Relaxed structures: Mg3Sn2ZnO6

One point defect at a time was put into Mg3Sn2ZnO6: O vacancy (next to 1 Mg and 3 Sn); O vacancy (next to 4 Mg); Sn vacancy (site 1 of 2). The perfect cell has 24 atoms. Its lattice was held, and the atoms relaxed.

A neutral O vacancy (next to 1 Mg and 3 Sn) in Mg3Sn2ZnO6 (Pm), 24-atom cell, relaxed in r2SCAN+D3(BJ):
23
Lattice="3.7333 4.1062 -0.75 3.7333 -4.1062 -0.75 -5.6597 0 -8.7207" pbc="T T T"
Sn -0.594 -2.053 -9.618
O -1.55 -0.158 -9.318
O -5.284 0.158 -8.568
Zn 2.534 0.001 -8.087
O -1.136 2.053 -7.375
O -1.086 -2.053 -7.299
Zn -1.199 -0.001 -7.337
Mg 0.879 2.053 -6.992
Mg 0.906 -2.053 -6.937
O 0.859 0 -6.947
O -2.874 0 -6.197
Mg 1.237 0.003 -4.981
O 1.262 2.053 -4.973
O 1.278 -2.053 -4.939
Mg 3.33 -2.053 -4.568
O 3.248 0.009 -4.613
Mg 3.282 2.053 -4.615
Mg -2.497 -0.003 -4.231
O -0.486 -0.009 -3.863
O 3.641 -2.053 -2.569
Sn 2.766 -4.063 -2.239
Sn 2.766 -0.043 -2.239
Sn 4.82 2.053 -1.033

A neutral O vacancy (next to 1 Mg and 3 Sn) in Mg3Sn2ZnO6 (Pm), 24-atom cell, relaxed in rVV10:
23
Lattice="3.6943 4.2041 -0.7532 3.6943 -4.2041 -0.7532 -5.6755 0 -9.1313" pbc="T T T"
Sn -0.644 -2.102 -10.023
O -1.628 -0.179 -9.701
O -5.322 0.179 -8.948
Zn 2.426 0.009 -8.441
Zn -1.269 -0.009 -7.688
O -1.194 2.102 -7.695
O -1.139 -2.102 -7.619
Mg 0.848 -2.102 -7.187
O 0.798 0.003 -7.192
Mg 0.815 2.102 -7.228
O -2.896 -0.003 -6.439
O 1.234 -2.102 -5.173
Mg 1.186 0.003 -5.215
O 1.203 2.102 -5.192
O 3.193 0.021 -4.78
Mg 3.224 2.102 -4.811
Mg 3.274 -2.102 -4.704
Mg -2.508 -0.003 -4.462
O -0.502 -0.021 -4.027
O 3.588 -2.102 -2.682
Sn 2.738 -0.017 -2.341
Sn -0.956 0.017 -1.588
Sn 4.813 2.102 -0.986

A neutral O vacancy (next to 4 Mg) in Mg3Sn2ZnO6 (Pm), 24-atom cell, relaxed in r2SCAN+D3(BJ):
23
Lattice="3.7333 4.1062 -0.75 3.7333 -4.1062 -0.75 -5.6597 0 -8.7207" pbc="T T T"
Sn -0.641 -2.165 -9.666
Sn -0.641 2.165 -9.666
O -1.458 0 -9.49
O -5.385 0 -8.541
Zn 2.504 0 -8.058
Zn -1.243 0 -7.464
O -1.133 -2.035 -7.341
O -1.133 2.035 -7.341
Mg 0.874 -2.047 -6.961
Mg 0.874 2.047 -6.961
O 0.846 0 -6.932
O -2.895 0 -6.227
Mg 1.222 0 -4.974
O 1.299 -2.063 -4.941
O 1.299 2.063 -4.941
Mg -2.398 0 -4.297
O -0.46 0 -3.896
Mg -0.367 -1.993 -3.751
Mg -0.367 1.993 -3.751
Sn 6.349 0 -2.954
O 3.603 -2.155 -2.527
O 3.603 2.155 -2.527
Sn 2.745 0 -2.312

A neutral O vacancy (next to 4 Mg) in Mg3Sn2ZnO6 (Pm), 24-atom cell, relaxed in rVV10:
23
Lattice="3.6943 4.2041 -0.7532 3.6943 -4.2041 -0.7532 -5.6755 0 -9.1313" pbc="T T T"
Sn -0.697 -2.217 -10.075
Sn -0.697 2.217 -10.075
O -1.519 0 -9.893
O -5.427 0 -8.918
Zn 2.399 0 -8.419
Zn -1.307 0 -7.818
O -1.188 -2.069 -7.665
O -1.188 2.069 -7.665
Mg 0.815 -2.096 -7.201
O 0.803 0 -7.175
Mg 0.815 2.096 -7.201
O -2.925 0 -6.467
O 1.259 -2.114 -5.152
Mg 1.192 0 -5.211
O 1.259 2.114 -5.152
Mg -2.409 0 -4.529
O -0.466 0 -4.066
Mg -0.371 -2.011 -3.886
Mg -0.371 2.011 -3.886
Sn 6.236 0 -3.038
O 3.56 -2.202 -2.642
O 3.56 2.202 -2.642
Sn 2.673 0 -2.403

A neutral Sn vacancy (site 1 of 2) in Mg3Sn2ZnO6 (Pm), 24-atom cell, relaxed in r2SCAN+D3(BJ):
23
Lattice="3.7333 4.1062 -0.75 3.7333 -4.1062 -0.75 -5.6597 0 -8.7207" pbc="T T T"
O -1.76 0.084 -9.432
O -4.96 -0.225 -8.644
Zn 2.615 0.13 -8.22
O -1.012 1.902 -7.581
Zn -1.24 -0.139 -7.506
O -1.08 -2.015 -7.16
Mg 0.9 -2.045 -7.018
O 1.018 -0.043 -6.998
Mg 0.924 2.031 -6.956
O -2.869 0.016 -6.193
Mg 1.197 0.006 -4.987
O 1.161 2.049 -4.967
O 1.205 -2.01 -4.917
Mg 3.252 -2.032 -4.602
O 3.227 0.057 -4.465
Mg 3.197 2.098 -4.454
Mg -2.589 0.04 -4.21
O -0.62 0.034 -3.658
O 3.757 -2.015 -2.709
O 3.285 2.276 -2.422
Sn 2.65 -0.289 -2.255
Sn -0.594 0.269 -1.399
Sn 4.783 1.861 -1.007

A neutral Sn vacancy (site 1 of 2) in Mg3Sn2ZnO6 (Pm), 24-atom cell, relaxed in rVV10:
23
Lattice="3.6943 4.2041 -0.7532 3.6943 -4.2041 -0.7532 -5.6755 0 -9.1313" pbc="T T T"
Sn -0.975 1.939 -10.081
O -1.764 0.077 -9.849
O -5.018 -0.222 -9.024
Zn 2.497 0.157 -8.571
Zn -1.307 -0.148 -7.85
O -1.088 1.938 -7.905
O -1.16 -2.056 -7.509
Mg 0.836 -2.089 -7.262
O 0.951 -0.047 -7.242
Mg 0.847 2.083 -7.2
O -2.909 0.021 -6.441
Mg 1.148 -0.002 -5.212
O 1.125 2.098 -5.194
O 1.167 -2.065 -5.145
Mg 3.213 -2.106 -4.748
O 3.178 0.058 -4.62
Mg 3.158 2.152 -4.601
Mg -2.582 0.039 -4.434
O -0.6 0.019 -3.88
O 3.715 -2.097 -2.827
O 3.307 2.359 -2.533
Sn 2.633 -0.296 -2.337
Sn 3.023 -3.927 -2.186
